Computed properties of Cd2Pb3S3Se2 (Imm2)

Cd2Pb3S3Se2 was modelled from Mg2Pb3S3Se2 (Imm2; itself made from PbS by substitution) by replacing Mg by Cd.

Method
Structure relaxed by PBEsol in the program VASP. Also run on that structure: the hybrid HSE06 (VASP) and AK13 (VASP). Relaxed separately: the machine-learned potential PET-OMat-S.

Computing times, on virtual CPUs of a shared AMD EPYC server
Method | k-points | One run
PBEsol (VASP) | 8×8×8 | 2.7 min on 8 CPUs
AK13 (VASP) | 8×8×8 | 4.2 min on 4 CPUs
HSE06 (VASP) | 4×4×4 | 37 min on 16 CPUs
PET-OMat-S | n/a | under 1 s on 1 CPU
One run is the wall time to compute the 10-atom cell from scratch, at fixed geometry with those k-points, plus any analysis of its bands, orbitals and charges, which differs between methods.

A machine-learned potential finds that this structure, once disturbed, distorts and gains at least 8 meV per atom. Spin-orbit coupling is left out of the properties listed below, though the crystal holds Pb. The formation energy's elemental references include the S8 molecule. AK13 is Armiento and Kümmel's GGA for exchange, whose potential mimics the derivative discontinuity, with no correlation.

Properties
Band gap (eV): PBEsol gives 0.29, HSE06 gives 0.88, AK13 gives 0.83
Formation energy (eV/atom): PBEsol gives −0.504, PET-OMat-S gives −0.506
Volume per atom (Å³): PBEsol gives 24.38, PET-OMat-S gives 25.80

Stability
At 0 K, PET-OMat-S finds it unstable, with imaginary vibration at the zone centre (down to 58i cm⁻¹).

Structure
The crystal is orthorhombic (Imm2). Its primitive cell in fractional coordinates:
a, b, c = 4.072, 5.877, 10.796 Å; α, β, γ = 105.8°, 100.87°, 90°
Cd 0.9985 0.9985 0.9969
Cd 0.1995 0.1995 0.399
S 0.2047 0.7047 0.4095
S 0.7848 0.2848 0.5695
S 0.4125 0.9125 0.825
Se 0.9978 0.4978 0.9956
Se 0.6005 0.1005 0.201
Pb 0.6051 0.6051 0.2103
Pb 0.8015 0.8015 0.603
Pb 0.395 0.395 0.79